Computed properties of In5Al2As5Sb2 (R3m)

The starting structure is that of InAs (F-43m), with 2/7 of the As replaced by Sb and 2/7 of the In replaced by Al in one ordered arrangement.

How was it computed?
r2SCAN: meta-GGA DFT (VASP), gave the structure
PBEsol: plane-wave DFT (VASP), relaxed for itself
SevenNet-0: machine-learned potential, relaxed for itself

Computing times, on virtual CPUs of a shared Intel Xeon server
Method | k-points | One run
r2SCAN (VASP) | 6×6×6 | 2 min on 12 CPUs
PBEsol (VASP) | 6×6×6 | 2.2 min on 4 CPUs
SevenNet-0 | n/a | under 1 s on 1 CPU
One run is the wall time to compute the 14-atom cell from scratch, at fixed geometry with those k-points, plus any analysis of its bands, orbitals and charges, which differs between methods.

What does the calculation predict?
Property | Method and value
Formation energy (eV/atom) | r2SCAN gives −0.359, PBEsol gives −0.177, SevenNet-0 gives −0.237
Bulk modulus (GPa) | SevenNet-0 gives 44

What is known of its stability?
At 0 K, PBEsol finds no imaginary vibration at the zone centre.

Where are the atoms?
data_In5Al2As5Sb2
_symmetry_space_group_name_H-M 'R3m'
_symmetry_Int_Tables_number 160
_cell_length_a 4.33
_cell_length_b 4.33
_cell_length_c 74.261
_cell_angle_alpha 90
_cell_angle_beta 90
_cell_angle_gamma 120
loop_
_atom_site_label
_atom_site_fract_x
_atom_site_fract_y
_atom_site_fract_z
Al1 0 0 0.1076
Al2 0 0 0.5362
As1 0 0 0.7173
As2 0 0 0.4317
As3 0 0 0.1406
As4 0 0 0.5692
As5 0 0 0.2833
In1 0 0 0.682
In2 0 0 0.3959
In3 0 0 0.8192
In4 0 0 0.2477
In5 0 0 0.9619
Sb1 0 0 0.9999
Sb2 0 0 0.8573